Relaxed structures: ZnSnS3

In ZnSnS3, every Zn atom was replaced by Mg, Cu or Cd. Each began in the structure of ZnSnS3, and the atoms and the lattice relaxed within its symmetry.

ZnSnS3 (R-3), relaxed in rVV10 (our DFT code):
{"group": "R-3", "cell": {"a": 6.475, "c": 18.327}, "sites": [["S", "18f", 0.0075, 0.6483, 0.9145], ["Sn", "6c", 0, 0, 0.3367], ["Zn", "6c", 0, 0, 0.0856]]}

ZnSnS3 (R-3), relaxed in HSE06+D3(BJ) (our DFT code):
{"group": "R-3", "cell": {"a": 6.323, "c": 17.573}, "sites": [["S", "18f", 0.0108, 0.3639, 0.9142], ["Sn", "6c", 0, 0, 0.3384], ["Zn", "6c", 0, 0, 0.0925]]}

ZnSnS3 (R-3), relaxed in LDA (CP2K):
{"group": "R-3", "cell": {"a": 6.306, "c": 17.545}, "sites": [["S", "18f", 0.0101, 0.6485, 0.9129], ["Sn", "6c", 0, 0, 0.3378], ["Zn", "6c", 0, 0, 0.0858]]}

MgSnS3 (R-3), relaxed in rVV10 (our DFT code):
{"group": "R-3", "cell": {"a": 6.548, "c": 17.589}, "sites": [["Mg", "6c", 0, 0, 0.1436], ["S", "18f", 0.0061, 0.7018, 0.2483], ["Sn", "6c", 0, 0, 0.3498]]}

MgSnS3 (R-3), relaxed in HSE06+D3(BJ) (our DFT code):
{"group": "R-3", "cell": {"a": 6.371, "c": 17.159}, "sites": [["Mg", "6c", 0, 0, 0.145], ["S", "18f", 0.0078, 0.3066, 0.2492], ["Sn", "6c", 0, 0, 0.3486]]}

CuSnS3 (R-3), relaxed in rVV10 (our DFT code):
{"group": "R-3", "cell": {"a": 6.346, "c": 18.637}, "sites": [["Cu", "6c", 0, 0, 0.0783], ["S", "18f", 0.0042, 0.3502, 0.9139], ["Sn", "6c", 0, 0, 0.335]]}

CuSnS3 (R-3), relaxed in HSE06+D3(BJ) (our DFT code):
{"group": "R-3", "cell": {"a": 6.162, "c": 18.039}, "sites": [["Cu", "6c", 0, 0, 0.0806], ["S", "18f", 0.0062, 0.649, 0.9136], ["Sn", "6c", 0, 0, 0.3359]]}

CdSnS3 (R-3), relaxed in r2SCAN+D3(BJ) (our DFT code):
{"group": "R-3", "cell": {"a": 6.55, "c": 17.764}, "sites": [["Cd", "6c", 0, 0, 0.1294], ["S", "18f", 0.0198, 0.3794, 0.9166], ["Sn", "6c", 0, 0, 0.3433]]}

CdSnS3 (R-3), relaxed in rVV10 (our DFT code):
{"group": "R-3", "cell": {"a": 6.681, "c": 18.009}, "sites": [["Cd", "6c", 0, 0, 0.1218], ["S", "18f", 0.0199, 0.3816, 0.9152], ["Sn", "6c", 0, 0, 0.3433]]}

CdSnS3 (R-3), relaxed in HSE06+D3(BJ) (our DFT code):
{"group": "R-3", "cell": {"a": 6.499, "c": 17.505}, "sites": [["Cd", "6c", 0, 0, 0.1254], ["S", "18f", 0.0198, 0.6385, 0.9161], ["Sn", "6c", 0, 0, 0.3435]]}

CdSnS3 (R-3), relaxed in LDA (CP2K):
{"group": "R-3", "cell": {"a": 6.509, "c": 17.478}, "sites": [["Cd", "6c", 0, 0, 0.1208], ["S", "18f", 0.0215, 0.3845, 0.9145], ["Sn", "6c", 0, 0, 0.3438]]}

CdSnS3 (R-3), held on the lattice of ZnSnS3, relaxed in r2SCAN+D3(BJ) (our DFT code):
{"group": "R-3", "cell": {"a": 6.359, "c": 18.161}, "sites": [["Cd", "6c", 0, 0, 0.1352], ["S", "18f", 0.0179, 0.3775, 0.917], ["Sn", "6c", 0, 0, 0.3421]]}

CdSnS3 (R-3), held on the lattice of ZnSnS3, relaxed in rVV10 (our DFT code):
{"group": "R-3", "cell": {"a": 6.474, "c": 18.328}, "sites": [["Cd", "6c", 0, 0, 0.1261], ["S", "18f", 0.0182, 0.6357, 0.9152], ["Sn", "6c", 0, 0, 0.3421]]}

CdSnS3 (R-3), held on the lattice of ZnSnS3, relaxed in HSE06+D3(BJ) (our DFT code):
{"group": "R-3", "cell": {"a": 6.323, "c": 17.553}, "sites": [["Cd", "6c", 0, 0, 0.1276], ["S", "18f", 0.0183, 0.382, 0.9153], ["Sn", "6c", 0, 0, 0.3425]]}
